KAg3HfSe4 (P-43m)

This crystal was derived from KAg3ZrSe4 (P-43m) by replacing Zr by Hf.

Method
We optimised the atoms and lattice with plane-wave r2SCAN in our DFT code, keeping the symmetry. We then ran G0W0@HSE06 (VASP) on the result. For comparison we relaxed it with PBEsol (VASP).

Computing times, on virtual CPUs of a shared AMD EPYC server
Method | k-points | One run
r2SCAN (our DFT code) | 4×4×4 | 37 s on 1 CPU
PBEsol (VASP) | 4×4×4 | not given
r2SCAN+D3(BJ)-ATM (our DFT code) | 4×4×4 | 23 s on 1 CPU
DD-r2SCANH (VASP) | 2×2×2 | not given
HSE06 (our DFT code) | 3×3×3 | 48 s on 2 CPUs
G0W0@HSE06 (VASP) | 2×2×2 | not given
evGW@r2SCAN (VASP) | 2×2×2 | not given
One run is the wall time to compute the 9-atom cell from scratch, at fixed geometry with those k-points, plus any analysis of its bands, orbitals and charges, which differs between methods. One run of DD-r2SCANH (VASP) leaves out the run for its permittivity. Semilocal runs correct the energies, forces and stresses of HSE06 (our DFT code) for a coarse k-mesh, and a single run's time leaves them out.

The G0W0@HSE06 gap is rough, as its basis and k-mesh aren't fully converged.

Structure
The crystal is cubic (P-43m). Its primitive cell in POSCAR format:
KAg3HfSe4
1.0
4.5827 0 4.5827
4.5827 0 -4.5827
0 6.4809 0
K Se Hf Ag
1 4 1 3
Direct
0 0 0
0.276 0.276 0.276
0.276 0.724 0.724
0.724 0.724 0.276
0.724 0.276 0.724
0.5 0.5 0.5
0 0.5 0.5
0.5 0 0.5
0.5 0.5 0

K has 4 Se at 3.10 Å.

Properties
Property | Method and value
Band gap (eV) | r2SCAN gives 1.52, G0W0@HSE06 gives 2.51, PBEsol gives 1.09
Formation energy (eV/atom) | r2SCAN gives −0.842, PBEsol gives −0.689
Volume per atom (Å³) | r2SCAN gives 30.25, PBEsol gives 28.88
Mean static permittivity | r2SCAN gives 6.1, PBEsol gives 6.5
Bulk modulus (GPa) | PBEsol gives 35
Harmonic-mean electron mass (m_e) | r2SCAN gives 0.291, PBEsol gives 0.254

In r2SCAN the gap is indirect; the valence edge is mainly Se p and Ag d; the conduction edge is mainly Ag s, K s and Se s. evGW@r2SCAN tends to overestimate gaps. The self-consistent evGW@r2SCAN in the program VASP gives a band gap of 2.48 eV. GAM in the program VASP disagrees on the volume per atom, giving 33.05 Å³.

Stability
At 0 K, r2SCAN finds no imaginary vibration at the zone centre.